Relaxed structures from a DFT study of B on O's site in Y2O3 (Ia-3)

They can include metastable forms and reference structures, such as a clean host or a free molecule. Learned potentials proposed many of the starting structures, and made any amorphous part.

A periodic cell (1 B, 47 O and 32 Y atoms, charge +1, atomic moments summing to 1.2 μB), relaxed in r2SCAN:
80
Lattice="0 0 -10.6087 0 10.6087 0 10.6087 0 0" pbc="T T T"
Y 7.924 2.273 -10.591
Y 2.682 2.998 -10.595
Y 0 5.325 -10.576
Y 2.66 8.268 -10.598
Y 10.603 10.55 -10.584
O 3.803 1.362 -9.574
O 6.802 3.906 -9.562
O 1.475 6.695 -9.578
O 9.128 9.191 -9.588
O 9.578 1.472 -9.252
O 1.036 3.792 -9.254
O 6.349 6.776 -9.246
O 4.258 9.1 -9.237
O 6.657 1.023 -9.138
O 3.948 4.256 -9.148
O 9.228 6.339 -9.098
O 1.378 9.547 -9.104
Y 5.296 2.639 -8.313
Y 10.604 7.947 -8.291
Y 2.361 5.335 -8.017
Y 7.619 5.288 -7.956
Y 2.989 10.599 -7.954
Y 8.246 10.551 -8.009
Y 0.001 2.631 -7.598
Y 5.306 7.943 -7.626
O 1.375 1.013 -6.758
O 9.24 4.244 -6.762
O 3.936 6.359 -6.789
O 6.655 9.543 -6.788
O 4.261 1.494 -6.692
O 6.342 3.786 -6.69
O 1.059 6.811 -6.681
O 9.533 9.094 -6.686
O 8.979 1.314 -6.487
O 1.611 3.988 -6.495
O 6.801 6.662 -6.362
O 3.803 9.225 -6.357
Y 10.498 0.001 -5.364
Y 2.662 2.401 -5.38
Y 7.91 2.916 -5.37
Y 0.093 5.299 -5.366
Y 5.321 5.308 -5.307
Y 2.664 7.635 -5.305
Y 7.935 8.262 -5.306
Y 5.27 10.587 -5.307
B 0.053 2.591 -4.444
O 6.751 1.35 -4.273
O 3.844 3.938 -4.282
O 9.135 6.595 -4.281
O 1.465 9.333 -4.269
O 9.742 3.564 -3.952
O 4.263 6.794 -3.929
O 6.33 9.098 -3.928
O 3.801 1.077 -3.836
O 6.752 4.217 -3.833
O 1.388 6.363 -3.828
O 9.203 9.52 -3.824
Y 5.294 2.64 -3.014
Y 10.603 7.946 -3.011
Y 2.989 5.29 -2.658
Y 7.607 10.594 -2.659
Y 8.296 5.301 -2.643
Y 2.363 10.523 -2.602
Y 5.314 7.928 -2.312
Y 10.607 2.634 -2.004
O 6.707 6.319 -1.532
O 3.929 9.538 -1.51
O 9.208 0.991 -1.433
O 6.326 1.473 -1.393
O 4.266 3.799 -1.399
O 1.39 4.288 -1.431
O 9.56 6.788 -1.392
O 1.06 9.073 -1.377
O 1.524 1.337 -1.083
O 9.086 3.929 -1.033
O 3.826 6.662 -1.04
O 6.794 9.209 -1.045
Y 5.327 5.28 -0.022
Y 7.957 7.593 -0.005
Y 5.299 10.589 -0.005

A periodic cell (1 B, 47 O and 32 Y atoms, charge +1), relaxed in r2SCAN:
80
Lattice="0 0 -10.6087 0 10.6087 0 10.6087 0 0" pbc="T T T"
Y 7.944 2.28 -10.605
Y 2.69 3.003 -10.563
Y 0.004 5.321 -10.554
Y 2.661 8.265 -10.602
Y 0.01 10.57 -10.591
O 3.811 1.364 -9.561
O 6.805 3.907 -9.575
O 1.5 6.673 -9.553
O 9.155 9.178 -9.627
O 9.576 1.47 -9.266
O 6.651 1.022 -9.169
O 1.039 3.789 -9.192
O 6.345 6.781 -9.247
O 4.259 9.1 -9.242
O 3.945 4.258 -9.112
O 9.229 6.342 -9.095
O 1.39 9.552 -9.115
Y 5.317 2.633 -8.314
Y 0.006 7.961 -8.313
Y 8.213 10.512 -8.062
Y 2.331 5.297 -7.96
Y 7.602 5.295 -7.963
Y 2.997 10.593 -7.956
Y 5.284 7.925 -7.626
Y 10.564 2.615 -7.534
O 1.382 1.003 -6.762
O 9.212 4.282 -6.768
O 3.925 6.336 -6.771
O 6.645 9.513 -6.81
O 4.266 1.497 -6.686
O 6.34 3.79 -6.695
O 1.061 6.829 -6.689
O 9.543 9.084 -6.7
O 8.853 1.254 -6.561
O 6.796 6.663 -6.356
O 3.808 9.223 -6.352
O 1.527 3.979 -6.333
Y 10.482 0.039 -5.391
Y 7.933 2.904 -5.402
Y 0.027 5.41 -5.401
Y 2.692 2.34 -5.348
Y 5.328 5.298 -5.299
Y 2.665 7.64 -5.294
Y 7.932 8.283 -5.318
Y 5.302 10.587 -5.318
B 10.548 2.584 -4.584
O 6.782 1.348 -4.266
O 3.848 3.919 -4.273
O 9.11 6.624 -4.261
O 1.462 9.323 -4.274
O 9.822 3.559 -3.941
O 4.261 6.789 -3.923
O 6.335 9.098 -3.928
O 3.857 1.048 -3.837
O 6.774 4.207 -3.831
O 1.37 6.364 -3.826
O 9.209 9.559 -3.838
Y 5.316 2.638 -3.011
Y 10.602 7.974 -3.006
Y 2.995 5.291 -2.658
Y 7.608 10.59 -2.651
Y 8.289 5.312 -2.622
Y 2.353 10.541 -2.62
Y 5.313 7.931 -2.31
Y 0.062 2.65 -2.013
O 9.243 1.013 -1.481
O 6.702 6.316 -1.523
O 3.926 9.535 -1.516
O 6.343 1.471 -1.397
O 4.27 3.796 -1.388
O 1.409 4.294 -1.405
O 9.57 6.788 -1.383
O 1.065 9.081 -1.382
O 1.551 1.343 -1.053
O 9.104 3.937 -1.045
O 3.825 6.661 -1.046
O 6.793 9.207 -1.042
Y 5.313 5.282 -0.011
Y 7.96 7.59 -0.008
Y 5.288 10.594 -0.019

A periodic cell (1 B, 47 O and 32 Y atoms, charge -2, atomic moments summing to 0.7 μB), relaxed in r2SCAN:
80
Lattice="0 0 -10.6087 0 10.6087 0 10.6087 0 0" pbc="T T T"
Y 7.956 2.284 -10.574
Y 2.662 3 -10.591
Y 10.599 5.31 -10.57
Y 0.019 10.581 -10.58
O 3.802 1.368 -9.564
O 6.803 3.912 -9.55
O 1.472 6.708 -9.597
O 9.156 9.188 -9.607
O 9.59 1.476 -9.246
O 1.037 3.802 -9.25
O 3.964 4.257 -9.154
O 6.348 6.791 -9.246
O 4.269 9.106 -9.238
O 6.652 1.022 -9.139
O 9.224 6.36 -9.094
O 1.398 9.545 -9.103
Y 5.304 2.64 -8.271
Y 0.009 7.953 -8.255
Y 2.376 5.353 -8.023
Y 8.259 10.537 -8.015
Y 2.991 0.009 -7.921
Y 7.622 5.285 -7.928
Y 5.312 7.948 -7.613
Y 0.006 2.648 -7.539
O 1.364 1.008 -6.801
O 9.25 4.305 -6.81
O 3.966 6.356 -6.801
O 6.655 9.541 -6.8
O 4.272 1.47 -6.688
O 6.362 3.795 -6.682
O 1.097 6.794 -6.689
O 9.53 9.098 -6.691
O 8.913 1.307 -6.555
O 1.71 3.98 -6.563
O 6.807 6.675 -6.351
O 3.814 9.22 -6.344
Y 5.289 0.015 -5.307
Y 10.477 0.183 -5.251
Y 2.509 2.377 -5.253
Y 8.087 2.905 -5.28
Y 0.169 5.132 -5.288
Y 5.334 5.271 -5.307
Y 2.649 7.621 -5.303
Y 7.981 8.279 -5.304
B 10.574 2.7 -4.456
O 6.774 1.364 -4.261
O 3.865 3.924 -4.267
O 9.147 6.658 -4.274
O 1.471 9.248 -4.263
O 4.275 6.785 -3.927
O 6.347 9.11 -3.923
O 3.899 1.044 -3.796
O 9.597 3.827 -3.835
O 6.718 4.249 -3.803
O 1.417 6.367 -3.806
O 9.207 9.525 -3.798
Y 5.31 2.644 -3.026
Y 0.003 7.942 -3.038
Y 7.639 0.018 -2.664
Y 2.98 5.252 -2.674
Y 8.326 5.307 -2.675
Y 2.333 10.541 -2.667
Y 5.321 7.936 -2.32
Y 10.605 2.648 -2.094
O 6.703 6.341 -1.514
O 3.942 9.538 -1.51
O 9.208 0.988 -1.395
O 6.345 1.493 -1.383
O 4.273 3.789 -1.386
O 1.402 4.315 -1.397
O 9.574 6.798 -1.383
O 1.057 9.089 -1.38
O 1.534 1.347 -1.072
O 9.061 3.952 -0.99
O 3.83 6.663 -1.035
O 6.802 9.224 -1.033
Y 5.293 0.001 -0.017
Y 5.338 5.279 -0.027
Y 7.972 7.596 -0.011
Y 2.657 8.287 -0.007

A periodic cell (1 B, 95 O and 64 Y atoms, charge -3), relaxed in r2SCAN:
160
Lattice="-10.6087 -10.6087 0 -10.6087 0 -10.6087 0 -10.6087 -10.6087" pbc="T T T"
O -12.064 -11.984 -20.22
O -14.88 -14.411 -19.826
O -17.294 -16.964 -19.737
Y -13.61 -15.907 -18.559
Y -12.932 -10.63 -18.598
Y -15.918 -13.246 -18.217
Y -10.57 -7.987 -18.188
O -9.202 -9.617 -17.628
O -16.845 -19.833 -17.36
O -17.269 -14.854 -17.415
O -14.562 -11.643 -17.408
O -14.855 -17.416 -17.291
O -11.717 -12.158 -17.348
O -19.605 -17.236 -17.118
O -12.207 -9.265 -17.082
O -14.411 -14.531 -16.97
Y -7.91 -8.235 -16.013
Y -13.25 -18.222 -15.909
Y -15.892 -15.909 -15.911
Y -10.602 -15.905 -15.907
Y -18.565 -13.629 -15.907
Y -13.251 -12.915 -15.925
Y -15.905 -10.613 -15.896
Y -10.589 -10.541 -15.94
Y -10.477 -5.538 -15.77
O -14.372 -19.856 -14.878
O -17.28 -17.281 -14.891
O -12.1 -14.555 -14.882
O -9.117 -12.013 -14.873
O -14.434 -9.24 -14.842
B -9.719 -8.771 -14.708
O -11.623 -17.418 -14.537
O -16.945 -14.441 -14.533
O -14.885 -12.108 -14.534
O -14.487 -16.959 -14.426
O -19.799 -14.867 -14.389
O -9.228 -14.884 -14.412
O -12.025 -11.724 -14.43
O -6.585 -9.609 -14.426
O -11.822 -6.652 -14.361
Y -15.901 -18.588 -13.628
Y -10.6 -13.225 -13.615
Y -18.24 -16.031 -13.284
Y -12.893 -15.916 -13.265
Y -13.548 -10.598 -13.268
Y -2.981 -10.617 -13.26
Y -8.371 -10.46 -13.346
Y -12.967 -5.235 -13.221
Y -10.597 -18.575 -12.916
Y -15.905 -13.293 -12.923
Y -5.339 -13.222 -12.905
Y -10.658 -7.886 -12.798
O -11.963 -20.187 -12.113
O -9.224 -16.966 -12.116
O -14.518 -14.895 -12.095
O -17.276 -11.678 -12.115
O -6.693 -11.625 -12.091
O -11.652 -14.421 -11.986
O -20.145 -12.111 -11.996
O -9.606 -12.074 -11.983
O -12.058 -9.571 -11.977
O -14.889 -9.118 -11.972
O -4.232 -9.117 -11.994
O -6.329 -6.847 -11.97
O -9.224 -6.251 -11.956
O -11.661 -3.761 -11.953
O -12.093 -17.301 -11.662
O -17.386 -14.583 -11.657
O -14.395 -12.009 -11.66
O -6.833 -14.521 -11.644
O -3.819 -11.963 -11.636
O -9.151 -9.205 -11.52
O -12.208 -6.582 -11.522
Y -7.956 -18.227 -10.604
Y -10.6 -15.916 -10.615
Y -5.321 -15.896 -10.599
Y -13.251 -13.625 -10.592
Y -18.547 -12.961 -10.624
Y -7.985 -12.863 -10.641
Y -21.181 -10.611 -10.599
Y -15.888 -10.635 -10.622
Y -10.623 -10.601 -10.596
Y -5.331 -10.581 -10.629
Y -13.281 -8.294 -10.573
Y -2.632 -8.315 -10.609
Y -7.973 -7.598 -10.578
Y -10.633 -5.281 -10.558
Y -5.289 -5.333 -10.605
Y -13.272 -2.971 -10.591
O -9.141 -14.502 -9.604
O -17.385 -9.246 -9.607
O -12.116 -12.012 -9.526
O -6.786 -9.218 -9.533
O -14.457 -6.669 -9.539
O -3.779 -6.702 -9.539
O -9.096 -3.937 -9.535
O -9.575 -17.402 -9.272
O -16.913 -12.16 -9.258
O -1.028 -9.118 -9.265
O -14.843 -14.465 -9.213
O -6.354 -12.088 -9.23
O -11.667 -9.109 -9.18
O -9.573 -6.787 -9.173
O -9.192 -1.091 -9.159
O -11.973 -14.9 -9.102
O -9.235 -11.655 -9.083
O -14.532 -9.585 -9.105
O -3.934 -9.568 -9.136
O -6.658 -6.346 -9.085
O -12.002 -4.223 -9.072
Y -10.6 -13.285 -8.269
Y -15.915 -7.968 -8.305
Y -5.275 -7.963 -8.272
Y -10.595 -2.637 -8.292
Y -8.285 -15.869 -7.999
Y -18.173 -10.642 -7.98
Y -7.609 -10.606 -7.951
Y -12.912 -10.623 -7.938
Y -2.946 -5.351 -7.899
Y -8.29 -5.309 -7.934
Y -10.606 -7.962 -7.59
Y -5.28 -2.692 -7.604
O -14.504 -11.705 -6.8
O -9.223 -9.567 -6.785
O -11.982 -6.347 -6.796
O -6.665 -4.288 -6.781
O -9.549 -14.431 -6.66
O -11.631 -12.099 -6.665
O -6.345 -9.114 -6.666
O -1.331 -6.367 -6.708
O -9.55 -3.814 -6.672
O -4.219 -6.831 -6.643
O -6.766 -1.426 -6.352
O -6.808 -11.983 -6.338
O -12.091 -9.239 -6.325
O -9.109 -6.687 -6.321
O -3.792 -3.958 -6.327
Y -13.22 -12.953 -5.289
Y -10.599 -10.619 -5.293
Y -7.952 -8.31 -5.293
Y -5.282 -5.338 -5.286
Y -7.951 -2.99 -5.287
Y -5.288 -0.026 -5.306
Y -2.535 -7.673 -5.21
O -9.102 -11.992 -4.266
O -6.81 -6.694 -4.255
O -1.447 -3.916 -4.24
O -9.559 -9.127 -3.921
O -6.341 -3.816 -3.914
O -4.221 -1.527 -3.914
O -11.964 -11.651 -3.802
O -6.688 -9.571 -3.804
O -3.977 -6.339 -3.759
Y -10.591 -13.287 -3.001
Y -5.301 -7.962 -2.981
Y -8.291 -10.63 -2.651
Y -7.608 -5.302 -2.651
O -3.983 -4.198 -1.454
O -6.348 -6.784 -1.372
O -9.093 -9.236 -1.059

A periodic cell (96 O and 64 Y atoms), relaxed in r2SCAN:
160
Lattice="-10.6087 -10.6087 0 -10.6087 0 -10.6087 0 -10.6087 -10.6087" pbc="T T T"
O -12.102 -11.987 -20.174
O -14.87 -14.42 -19.839
O -17.291 -16.956 -19.724
Y -13.606 -15.913 -18.565
Y -12.916 -10.609 -18.565
Y -15.913 -13.261 -18.22
Y -10.609 -7.957 -18.22
O -17.291 -14.87 -17.406
O -14.535 -11.652 -17.406
O -9.231 -9.565 -17.406
O -16.956 -19.724 -17.291
O -14.87 -17.406 -17.291
O -11.652 -12.102 -17.291
O -19.724 -17.291 -16.956
O -14.42 -14.535 -16.956
O -12.102 -9.231 -16.956
Y -13.261 -18.22 -15.913
Y -15.913 -15.913 -15.913
Y -18.565 -13.606 -15.913
Y -13.261 -12.916 -15.913
Y -10.609 -10.609 -15.913
Y -7.957 -8.302 -15.913
O -14.42 -19.839 -14.87
O -17.406 -17.291 -14.87
O -12.102 -14.535 -14.87
O -9.116 -11.987 -14.87
O -14.42 -9.231 -14.87
O -11.652 -17.406 -14.535
O -16.956 -14.42 -14.535
O -14.87 -12.102 -14.535
O -9.565 -9.116 -14.535
O -11.652 -6.798 -14.535
O -14.535 -16.956 -14.42
O -19.839 -14.87 -14.42
O -9.231 -14.87 -14.42
O -11.987 -11.652 -14.42
O -6.682 -9.565 -14.42
Y -15.913 -18.565 -13.606
Y -10.609 -13.261 -13.606
Y -18.22 -15.913 -13.261
Y -12.916 -15.913 -13.261
Y -13.606 -10.609 -13.261
Y -8.302 -10.609 -13.261
Y -2.998 -10.609 -13.261
Y -12.916 -5.304 -13.261
Y -10.609 -18.565 -12.916
Y -15.913 -13.261 -12.916
Y -5.304 -13.261 -12.916
Y -10.609 -7.957 -12.916
O -11.987 -20.174 -12.102
O -9.231 -16.956 -12.102
O -14.535 -14.87 -12.102
O -17.291 -11.652 -12.102
O -6.682 -11.652 -12.102
O -11.987 -9.565 -12.102
O -9.231 -6.348 -12.102
O -11.652 -14.42 -11.987
O -20.174 -12.102 -11.987
O -9.565 -12.102 -11.987
O -14.87 -9.116 -11.987
O -4.261 -9.116 -11.987
O -6.348 -6.798 -11.987
O -11.652 -3.811 -11.987
O -12.102 -17.291 -11.652
O -17.406 -14.535 -11.652
O -6.798 -14.535 -11.652
O -14.42 -11.987 -11.652
O -3.811 -11.987 -11.652
O -9.116 -9.231 -11.652
O -12.102 -6.682 -11.652
Y -7.957 -18.22 -10.609
Y -10.609 -15.913 -10.609
Y -13.261 -13.606 -10.609
Y -18.565 -12.916 -10.609
Y -7.957 -12.916 -10.609
Y -15.913 -10.609 -10.609
Y -10.609 -10.609 -10.609
Y -5.304 -10.609 -10.609
Y -13.261 -8.302 -10.609
Y -2.652 -8.302 -10.609
Y -7.957 -7.611 -10.609
Y -10.609 -5.304 -10.609
Y -5.304 -5.304 -10.609
Y -13.261 -2.998 -10.609
O -9.116 -14.535 -9.565
O -12.102 -11.987 -9.566
O -17.406 -9.231 -9.565
O -6.798 -9.231 -9.566
O -14.42 -6.682 -9.565
O -3.811 -6.682 -9.566
O -9.115 -3.926 -9.566
O -9.565 -17.406 -9.231
O -14.87 -14.42 -9.231
O -16.956 -12.102 -9.231
O -6.348 -12.102 -9.231
O -11.652 -9.116 -9.231
O -1.043 -9.116 -9.231
O -9.565 -6.798 -9.231
O -11.987 -14.87 -9.116
O -9.231 -11.652 -9.116
O -14.535 -9.565 -9.116
O -3.926 -9.565 -9.116
O -6.682 -6.348 -9.116
O -11.987 -4.261 -9.116
O -9.231 -1.043 -9.116
Y -10.609 -13.261 -8.302
Y -15.913 -7.957 -8.302
Y -5.304 -7.957 -8.302
Y -10.609 -2.652 -8.302
Y -8.302 -15.913 -7.957
Y -18.22 -10.609 -7.957
Y -12.916 -10.609 -7.956
Y -7.611 -10.609 -7.957
Y -8.302 -5.304 -7.957
Y -2.998 -5.304 -7.957
Y -10.609 -7.957 -7.611
Y -5.304 -2.652 -7.611
O -14.535 -11.652 -6.798
O -9.231 -9.565 -6.798
O -11.987 -6.348 -6.798
O -1.378 -6.348 -6.798
O -6.682 -4.261 -6.798
O -9.565 -14.42 -6.682
O -11.652 -12.102 -6.683
O -6.348 -9.116 -6.682
O -4.261 -6.798 -6.682
O -9.565 -3.811 -6.683
O -6.798 -11.987 -6.348
O -12.102 -9.231 -6.348
O -9.116 -6.682 -6.348
O -3.811 -3.926 -6.348
O -6.798 -1.378 -6.348
Y -13.261 -12.916 -5.304
Y -10.609 -10.609 -5.304
Y -5.304 -10.609 -5.304
Y -7.957 -8.302 -5.304
Y -2.652 -7.611 -5.304
Y -10.609 -5.304 -5.304
Y -5.304 -5.304 -5.304
Y 0 -5.304 -5.304
Y -7.957 -2.998 -5.304
Y -5.304 0 -5.304
O -9.116 -11.987 -4.261
O -6.798 -6.682 -4.261
O -1.493 -3.926 -4.261
O -9.565 -9.116 -3.926
O -6.348 -3.811 -3.926
O -4.261 -1.493 -3.926
O -11.987 -11.652 -3.811
O -6.682 -9.565 -3.811
O -3.926 -6.348 -3.811
Y -10.609 -13.261 -2.998
Y -5.304 -7.956 -2.998
Y -8.302 -10.609 -2.652
Y -7.611 -5.304 -2.652
O -3.926 -4.261 -1.493
O -6.348 -6.798 -1.378
O -9.116 -9.231 -1.043
Y -5.304 -5.304 0
Y 0 0 0

A periodic cell (1 B, 95 O and 64 Y atoms, charge -1), relaxed in r2SCAN:
160
Lattice="-10.6087 -10.6087 0 -10.6087 0 -10.6087 0 -10.6087 -10.6087" pbc="T T T"
O -12.057 -12.015 -20.244
O -14.86 -14.42 -19.862
O -17.264 -16.945 -19.784
Y -12.969 -10.664 -18.668
Y -13.604 -15.907 -18.558
Y -15.907 -13.26 -18.238
Y -10.607 -7.954 -18.179
O -17.258 -14.85 -17.426
O -14.563 -11.665 -17.426
O -9.246 -9.598 -17.364
O -16.961 -19.72 -17.29
O -14.868 -17.401 -17.286
O -11.697 -12.098 -17.307
O -19.5 -17.225 -17.201
O -12.312 -9.293 -17.197
O -14.414 -14.534 -16.965
Y -13.27 -18.213 -15.904
Y -15.915 -15.902 -15.914
Y -10.611 -15.893 -15.901
Y -18.552 -13.614 -15.924
Y -13.273 -12.908 -15.924
Y -15.896 -10.608 -15.914
Y -5.344 -10.588 -15.912
Y -10.779 -10.457 -15.93
Y -8.059 -8.168 -15.921
Y -10.445 -5.464 -15.905
B -10.594 -7.97 -15.076
O -14.451 -19.835 -14.874
O -17.378 -17.27 -14.875
O -12.107 -14.527 -14.877
O -9.151 -11.867 -14.856
O -14.416 -9.242 -14.856
O -11.649 -17.396 -14.54
O -16.945 -14.422 -14.526
O -14.879 -12.096 -14.527
O -14.531 -16.952 -14.417
O -19.801 -14.875 -14.415
O -9.23 -14.819 -14.41
O -12.027 -11.67 -14.42
O -6.771 -9.534 -14.418
O -11.556 -6.865 -14.42
Y -15.936 -18.557 -13.619
Y -10.628 -13.219 -13.614
Y -18.235 -15.943 -13.252
Y -12.921 -15.899 -13.265
Y -3.001 -10.611 -13.271
Y -12.879 -5.32 -13.265
Y -13.582 -10.588 -13.249
Y -8.267 -10.65 -13.216
Y -10.606 -18.563 -12.932
Y -15.914 -13.258 -12.912
Y -5.286 -13.274 -12.925
Y -10.616 -7.951 -12.644
O -11.986 -20.171 -12.137
O -9.232 -16.948 -12.139
O -14.537 -14.868 -12.093
O -6.686 -11.664 -12.121
O -17.287 -11.648 -12.092
O -11.666 -14.397 -11.999
O -20.156 -12.115 -12.001
O -9.568 -12.102 -11.963
O -12.014 -9.611 -11.965
O -14.875 -9.102 -11.964
O -4.27 -9.123 -12.011
O -6.336 -6.808 -11.967
O -9.202 -6.293 -11.969
O -11.625 -3.821 -11.976
O -12.11 -17.286 -11.679
O -17.403 -14.539 -11.639
O -6.778 -14.536 -11.646
O -14.421 -11.981 -11.639
O -3.815 -11.989 -11.647
O -9.094 -9.251 -11.637
O -12.137 -6.654 -11.563
Y -7.964 -18.217 -10.627
Y -15.901 -15.908 -10.596
Y -10.623 -15.921 -10.621
Y -13.266 -13.605 -10.597
Y -18.56 -12.914 -10.599
Y -7.959 -12.927 -10.607
Y -15.921 -10.607 -10.595
Y -5.31 -10.595 -10.623
Y -2.641 -8.297 -10.627
Y -7.93 -7.591 -10.56
Y -15.881 -5.325 -10.638
Y -13.241 -3.005 -10.625
Y -10.619 -10.645 -10.542
Y -13.282 -8.318 -10.55
Y -10.599 -5.274 -10.545
O -9.157 -14.505 -9.629
O -17.421 -9.222 -9.564
O -6.797 -9.235 -9.555
O -3.796 -6.685 -9.562
O -12.113 -11.995 -9.528
O -14.423 -6.683 -9.54
O -9.099 -3.912 -9.52
O -9.576 -17.405 -9.29
O -1.028 -9.112 -9.29
O -14.873 -14.419 -9.215
O -16.955 -12.098 -9.215
O -6.349 -12.103 -9.246
O -3.948 -9.568 -9.17
O -11.645 -9.122 -9.177
O -9.558 -6.798 -9.18
O -11.995 -14.878 -9.123
O -9.226 -11.676 -9.08
O -14.548 -9.566 -9.08
O -6.668 -6.346 -9.085
O -11.984 -4.234 -9.08
O -9.223 -1.025 -9.121
Y -10.618 -13.295 -8.27
Y -5.271 -7.959 -8.283
Y -15.943 -7.947 -8.283
Y -10.599 -2.616 -8.277
Y -8.241 -15.851 -8.059
Y -18.233 -10.588 -7.928
Y -12.925 -10.614 -7.915
Y -7.606 -10.612 -7.945
Y -8.289 -5.295 -7.916
Y -2.979 -5.32 -7.925
Y -10.604 -7.955 -7.577
Y -5.304 -2.65 -7.591
O -14.54 -11.653 -6.769
O -9.224 -9.568 -6.786
O -11.986 -6.341 -6.786
O -1.346 -6.311 -6.787
O -6.684 -4.251 -6.764
O -9.525 -14.422 -6.693
O -11.657 -12.108 -6.665
O -6.342 -9.116 -6.681
O -4.237 -6.812 -6.675
O -9.558 -3.792 -6.659
O -6.794 -11.984 -6.35
O -12.101 -9.233 -6.309
O -9.113 -6.673 -6.31
O -3.812 -3.927 -6.339
O -6.802 -1.373 -6.339
Y -13.246 -12.95 -5.285
Y -10.603 -10.624 -5.293
Y -7.943 -8.304 -5.296
Y -2.527 -7.705 -5.289
Y -5.266 -5.325 -5.3
Y -7.968 -2.95 -5.285
O -9.105 -11.995 -4.269
O -6.779 -6.681 -4.264
O -1.459 -3.973 -4.261
O -9.562 -9.121 -3.932
O -6.346 -3.804 -3.925
O -4.264 -1.491 -3.922
O -11.984 -11.675 -3.801
O -6.677 -9.567 -3.813
O -3.878 -6.364 -3.802
Y -10.591 -13.298 -3.015
Y -5.279 -7.958 -3.006
Y -8.291 -10.619 -2.658
Y -7.606 -5.295 -2.662
O -3.895 -4.263 -1.525
O -6.342 -6.789 -1.405
O -9.103 -9.229 -1.073
Y -10.595 -10.598 -0.018

A periodic cell (1 B, 95 O and 64 Y atoms, charge +1, atomic moments summing to 1.2 μB), relaxed in r2SCAN:
160
Lattice="-10.6087 -10.6087 0 -10.6087 0 -10.6087 0 -10.6087 -10.6087" pbc="T T T"
O -12.082 -11.998 -20.212
O -14.864 -14.419 -19.861
O -17.272 -16.951 -19.765
Y -13.603 -15.908 -18.56
Y -12.959 -10.637 -18.641
Y -15.908 -13.258 -18.238
Y -10.606 -7.958 -18.233
O -17.274 -14.855 -17.421
O -14.55 -11.656 -17.42
O -9.235 -9.571 -17.374
O -16.958 -19.707 -17.299
O -14.873 -17.399 -17.292
O -11.678 -12.096 -17.305
O -19.611 -17.225 -17.116
O -12.223 -9.27 -17.108
O -14.416 -14.53 -16.967
Y -21.116 -15.91 -15.981
Y -10.717 -10.59 -15.982
Y -7.943 -8.19 -15.992
Y -13.269 -18.216 -15.909
Y -15.903 -15.895 -15.915
Y -10.615 -15.896 -15.907
Y -18.54 -13.597 -15.918
Y -13.283 -12.916 -15.918
Y -5.329 -10.602 -15.914
B -10.545 -8.01 -15.031
O -14.461 -19.836 -14.874
O -17.391 -17.265 -14.885
O -12.106 -14.52 -14.873
O -9.14 -11.854 -14.865
O -14.422 -9.241 -14.874
O -11.474 -7.026 -14.55
O -11.654 -17.395 -14.542
O -16.954 -14.415 -14.53
O -14.874 -12.099 -14.53
O -14.538 -16.954 -14.416
O -19.827 -14.884 -14.435
O -9.23 -14.813 -14.415
O -12.006 -11.645 -14.433
O -6.807 -9.516 -14.444
Y -15.931 -18.552 -13.614
Y -10.628 -13.236 -13.605
Y -18.225 -15.916 -13.257
Y -12.921 -15.903 -13.267
Y -13.601 -10.605 -13.253
Y -3.001 -10.608 -13.272
Y -8.239 -10.672 -13.194
Y -12.917 -5.295 -13.24
Y -10.609 -18.562 -12.934
Y -15.915 -13.257 -12.912
Y -5.287 -13.274 -12.924
Y -10.612 -7.952 -12.589
O -11.993 -20.169 -12.13
O -9.23 -16.95 -12.131
O -14.537 -14.866 -12.097
O -6.673 -11.667 -12.116
O -17.291 -11.648 -12.097
O -11.661 -14.399 -11.993
O -20.168 -12.113 -11.996
O -9.552 -12.112 -11.971
O -12.002 -9.601 -12.008
O -14.871 -9.111 -11.98
O -4.277 -9.12 -12.007
O -6.346 -6.794 -11.982
O -9.216 -6.306 -12.008
O -11.645 -3.819 -11.988
O -12.107 -17.283 -11.671
O -6.777 -14.537 -11.652
O -3.812 -11.99 -11.656
O -9.086 -9.25 -11.666
O -17.409 -14.533 -11.647
O -14.42 -11.983 -11.646
O -12.13 -6.663 -11.615
Y -7.959 -18.223 -10.634
Y -15.905 -15.902 -10.607
Y -10.615 -15.917 -10.629
Y -13.269 -13.605 -10.606
Y -18.561 -12.91 -10.608
Y -7.949 -12.938 -10.596
Y -10.618 -10.658 -10.555
Y -15.923 -10.611 -10.606
Y -5.297 -10.604 -10.612
Y -13.295 -8.324 -10.56
Y -2.651 -8.29 -10.634
Y -7.919 -7.586 -10.567
Y -15.896 -5.318 -10.626
Y -10.597 -5.256 -10.552
Y -13.251 -2.992 -10.613
O -9.137 -14.521 -9.6
O -17.411 -9.224 -9.568
O -6.798 -9.233 -9.567
O -14.417 -6.682 -9.556
O -3.806 -6.68 -9.565
O -12.108 -11.995 -9.543
O -9.107 -3.911 -9.537
O -9.568 -17.407 -9.272
O -1.04 -9.109 -9.271
O -14.87 -14.419 -9.22
O -16.957 -12.098 -9.223
O -6.347 -12.1 -9.243
O -3.941 -9.56 -9.152
O -11.642 -9.122 -9.208
O -9.566 -6.795 -9.209
O -11.987 -14.879 -9.116
O -9.225 -11.67 -9.096
O -14.542 -9.57 -9.096
O -6.678 -6.339 -9.1
O -11.986 -4.238 -9.096
O -9.232 -1.026 -9.119
Y -10.618 -13.273 -8.293
Y -5.299 -7.959 -8.306
Y -15.92 -7.947 -8.303
Y -10.601 -2.631 -8.294
Y -8.253 -15.874 -8.037
Y -18.227 -10.6 -7.959
Y -2.988 -5.303 -7.957
Y -12.924 -10.613 -7.926
Y -7.61 -10.608 -7.949
Y -8.295 -5.293 -7.925
Y -10.608 -7.954 -7.59
Y -5.306 -2.647 -7.605
O -14.542 -11.652 -6.773
O -9.227 -9.566 -6.793
O -1.364 -6.351 -6.767
O -11.989 -6.341 -6.792
O -6.686 -4.246 -6.772
O -9.545 -14.408 -6.693
O -11.66 -12.115 -6.672
O -6.341 -9.113 -6.685
O -4.262 -6.805 -6.688
O -9.563 -3.786 -6.667
O -6.795 -11.984 -6.355
O -12.106 -9.234 -6.327
O -9.114 -6.67 -6.327
O -3.81 -3.931 -6.347
O -6.805 -1.365 -6.348
Y -2.687 -7.678 -5.376
Y -13.259 -12.936 -5.298
Y -10.604 -10.617 -5.299
Y -5.308 -10.616 -5.306
Y -7.95 -8.299 -5.302
Y -5.295 -5.298 -5.302
Y -7.965 -2.959 -5.297
O -9.111 -11.996 -4.266
O -6.775 -6.675 -4.263
O -1.466 -4.007 -4.275
O -9.564 -9.12 -3.934
O -6.346 -3.799 -3.929
O -4.272 -1.491 -3.929
O -11.991 -11.686 -3.808
O -6.679 -9.56 -3.811
O -3.85 -6.375 -3.835
Y -10.594 -13.276 -3.003
Y -5.295 -7.96 -3.002
Y -8.297 -10.612 -2.659
Y -7.613 -5.294 -2.66
O -3.898 -4.273 -1.528
O -6.339 -6.79 -1.4
O -9.112 -9.23 -1.064
Y -10.605 -10.6 -0.023
